TaCr2MoCN3 (P3m1)

TaCr2MoCN3 was built from TaMo3CN3 (P3m1; itself made from MoN by substitution) by replacing 66.7% of the Mo by W in an ordered pattern, then replacing W by Cr.

PBE: plane-wave DFT (our DFT code), gave the structure
SevenNet-l3i5: machine-learned potential, relaxed for itself

Computing times, on virtual CPUs of a shared Intel Xeon (Granite Rapids) server
Method | k-points | One run
PBE (our DFT code) | 15×15×3 | 58 s on 1 CPU
r2SCAN (VASP) | 15×15×3 | not given
HSE03 (our DFT code) | 8×8×2 | 2.9 min on 1 CPU
SevenNet-l3i5 | n/a | 1.5 s on 1 CPU
One run is the wall time to compute the 8-atom cell from scratch, at fixed geometry with those k-points, plus any analysis of its bands, orbitals and charges, which differs between methods.

The density of states is a broadened average over interpolated bands, and can be 20% or more from the value at the Fermi level itself. The properties listed below are for a state with no moment on Cr. The formation energy's elemental references include diamond-cubic C.

Formation energy (eV/atom): PBE gives −0.391, SevenNet-l3i5 gives −0.274
Volume per atom (Å³): PBE gives 9.40, SevenNet-l3i5 gives 9.79
Density of states at E_F (states/eV per atom): PBE gives 0.38

It has no band gap in PBE, and the states at the Fermi level are mainly Cr d and Mo d.

At 0 K, SevenNet-l3i5 finds it unstable, with imaginary vibration in a supercell of 32 atoms (down to 146i cm⁻¹).

The crystal is trigonal (P3m1). Its primitive cell in JSON:
{"lattice_angstrom": [[2.8088, 0.0, 0.0], [-1.4044, 2.4325, 0.0], [0.0, 0.0, 11.0104]], "species": ["C", "N", "N", "N", "Cr", "Cr", "Mo", "Ta"], "fractional": [[0.0, 0.0, 0.8588], [0.6667, 0.3333, 0.3673], [0.0, 0.0, 0.6314], [0.6667, 0.3333, 0.1398], [0.3333, 0.6667, 0.2547], [0.3333, 0.6667, 0.7471], [0.3333, 0.6667, 0.5002], [0.3333, 0.6667, 0.0007]]}